Relaxed structures: Pt4Cu3

Films of Pt4Cu3 with (100) faces were cut to different thicknesses. Each has the bulk's composition, and bare surfaces. Indices refer to the conventional cell of the ordered crystal (I4/mmm). On the cubic axes of the simpler crystal in which Cu and Pt aren't told apart, (100) is of the type {110}. The in-plane lattice was held at the bulk's, and all atoms relaxed.

Pt4Cu3 (I4/mmm), relaxed in r2SCAN:
{"group": "I4/mmm", "cell": {"a": 2.746, "c": 25.417}, "sites": [["Cu", "2a", 0, 0, 0], ["Cu", "4e", 0, 0, 0.2804], ["Pt", "4e", 0, 0, 0.1504], ["Pt", "4e", 0, 0, 0.4296]]}

The (100) surface of Pt4Cu3 (I4/mmm), 4.1 Å film, relaxed in r2SCAN:
21
Lattice="25.4141 0 0 0 2.7467 0 0 0 15.7211" pbc="T T F"
Pt 8.89 1.373 6.525
Pt 16.524 1.373 6.525
Pt 1.823 1.373 6.568
Cu 5.613 1.373 6.601
Cu 19.801 1.373 6.601
Pt 23.591 1.373 6.568
Cu 12.707 1.373 6.668
Cu 0 0 7.861
Pt 3.855 0 7.861
Cu 7.171 0 7.861
Pt 10.863 0 7.861
Pt 14.551 0 7.861
Cu 18.243 0 7.861
Pt 21.559 0 7.861
Cu 5.613 1.373 9.12
Cu 12.707 1.373 9.053
Cu 19.801 1.373 9.12
Pt 1.823 1.373 9.153
Pt 8.89 1.373 9.196
Pt 16.524 1.373 9.196
Pt 23.591 1.373 9.153

The (100) surface of Pt4Cu3 (I4/mmm), 4.1 Å film, relaxed in PBEsol:
21
Lattice="25.247 0 0 0 2.7344 0 0 0 15.7211" pbc="T T F"
Pt 8.827 1.367 6.526
Pt 16.42 1.367 6.526
Pt 1.783 1.367 6.557
Cu 5.547 1.367 6.612
Cu 19.7 1.367 6.612
Pt 23.464 1.367 6.557
Cu 12.624 1.367 6.673
Cu 0 0 7.861
Pt 3.777 0 7.861
Cu 7.116 0 7.861
Pt 10.776 0 7.861
Pt 14.471 0 7.861
Cu 18.131 0 7.861
Pt 21.471 0 7.861
Cu 12.624 1.367 9.048
Cu 5.547 1.367 9.109
Cu 19.7 1.367 9.109
Pt 1.783 1.367 9.164
Pt 8.827 1.367 9.195
Pt 16.42 1.367 9.195
Pt 23.464 1.367 9.164

The (100) surface of Pt4Cu3 (I4/mmm), 5.4 Å film, relaxed in r2SCAN:
28
Lattice="25.4141 0 0 0 2.7467 0 0 0 17.0817" pbc="T T F"
Cu 12.707 1.373 5.016
Cu 6.504 1.373 6.434
Cu 18.91 1.373 6.434
Pt 11.358 0 6.664
Pt 14.056 0 6.664
Pt 4.378 0 6.866
Pt 21.036 0 6.866
Pt 9.078 1.373 6.883
Pt 16.336 1.373 6.883
Pt 2.346 1.373 7.954
Pt 23.068 1.373 7.954
Cu 7.385 0 8.27
Cu 18.029 0 8.27
Cu 0 0 8.419
Cu 12.707 1.373 8.662
Cu 5.322 1.373 8.812
Cu 20.092 1.373 8.812
Pt 10.361 0 9.128
Pt 15.053 0 9.128
Pt 3.629 0 10.198
Pt 21.785 0 10.198
Pt 8.329 1.373 10.216
Pt 17.085 1.373 10.216
Pt 1.349 1.373 10.417
Pt 24.065 1.373 10.417
Cu 6.203 0 10.647
Cu 19.211 0 10.647
Cu 0 0 12.066

The (100) surface of Pt4Cu3 (I4/mmm), 5.4 Å film, relaxed in PBEsol:
28
Lattice="25.247 0 0 0 2.7344 0 0 0 17.0817" pbc="T T F"
Cu 12.624 1.367 4.95
Cu 6.45 1.367 6.426
Cu 18.797 1.367 6.426
Pt 11.289 0 6.605
Pt 13.958 0 6.605
Pt 4.342 0 6.906
Pt 20.905 0 6.906
Pt 9.025 1.367 6.891
Pt 16.222 1.367 6.891
Pt 2.337 1.367 8.018
Pt 22.91 1.367 8.018
Cu 7.322 0 8.252
Cu 17.925 0 8.252
Cu 0 0 8.508
Cu 12.624 1.367 8.573
Cu 5.302 1.367 8.83
Cu 19.945 1.367 8.83
Pt 10.287 0 9.064
Pt 14.96 0 9.064
Pt 3.599 0 10.191
Pt 21.648 0 10.191
Pt 8.282 1.367 10.176
Pt 16.965 1.367 10.176
Pt 1.335 1.367 10.476
Pt 23.912 1.367 10.476
Cu 6.173 0 10.656
Cu 19.074 0 10.656
Cu 0 0 12.131

The (100) surface of Pt4Cu3 (I4/mmm), 6.8 Å film, relaxed in r2SCAN:
35
Lattice="25.4141 0 0 0 2.7467 0 0 0 18.4423" pbc="T T F"
Cu 6.054 1.373 6.165
Cu 19.36 1.373 6.165
Pt 8.614 1.373 6.635
Pt 16.8 1.373 6.635
Pt 1.858 1.373 6.661
Pt 23.557 1.373 6.661
Cu 12.707 1.373 6.821
Pt 4.114 0 7.117
Pt 21.3 0 7.117
Pt 10.752 0 7.751
Pt 14.662 0 7.751
Cu 0 0 7.915
Cu 6.743 0 8.021
Cu 18.671 0 8.021
Pt 1.991 1.373 9.221
Cu 4.868 1.373 9.221
Pt 8.713 1.373 9.221
Cu 12.707 1.373 9.221
Pt 16.701 1.373 9.221
Cu 20.546 1.373 9.221
Pt 23.424 1.373 9.221
Cu 6.743 0 10.421
Cu 18.671 0 10.421
Cu 0 0 10.527
Pt 10.752 0 10.691
Pt 14.662 0 10.691
Pt 4.114 0 11.325
Pt 21.3 0 11.325
Cu 12.707 1.373 11.621
Pt 1.858 1.373 11.781
Pt 8.614 1.373 11.807
Pt 16.8 1.373 11.807
Pt 23.557 1.373 11.781
Cu 6.054 1.373 12.277
Cu 19.36 1.373 12.277

The (100) surface of Pt4Cu3 (I4/mmm), 6.8 Å film, relaxed in PBEsol:
35
Lattice="25.247 0 0 0 2.7344 0 0 0 18.4423" pbc="T T F"
Cu 5.806 1.367 6.298
Cu 19.441 1.367 6.298
Pt 1.637 1.367 6.626
Pt 8.498 1.367 6.641
Pt 16.749 1.367 6.641
Pt 23.61 1.367 6.626
Cu 12.624 1.367 6.84
Pt 3.862 0 7.257
Pt 21.385 0 7.257
Pt 10.655 0 7.747
Pt 14.592 0 7.747
Cu 0 0 8.035
Cu 6.718 0 8.029
Cu 18.529 0 8.029
Pt 2.093 1.367 9.221
Cu 4.909 1.367 9.221
Pt 8.692 1.367 9.221
Cu 12.624 1.367 9.221
Pt 16.555 1.367 9.221
Cu 20.338 1.367 9.221
Pt 23.155 1.367 9.221
Cu 0 0 10.407
Cu 6.718 0 10.413
Cu 18.529 0 10.413
Pt 10.655 0 10.695
Pt 14.592 0 10.695
Pt 3.862 0 11.185
Pt 21.385 0 11.185
Cu 12.624 1.367 11.602
Pt 1.637 1.367 11.816
Pt 8.498 1.367 11.801
Pt 16.749 1.367 11.801
Pt 23.61 1.367 11.816
Cu 5.806 1.367 12.145
Cu 19.441 1.367 12.145
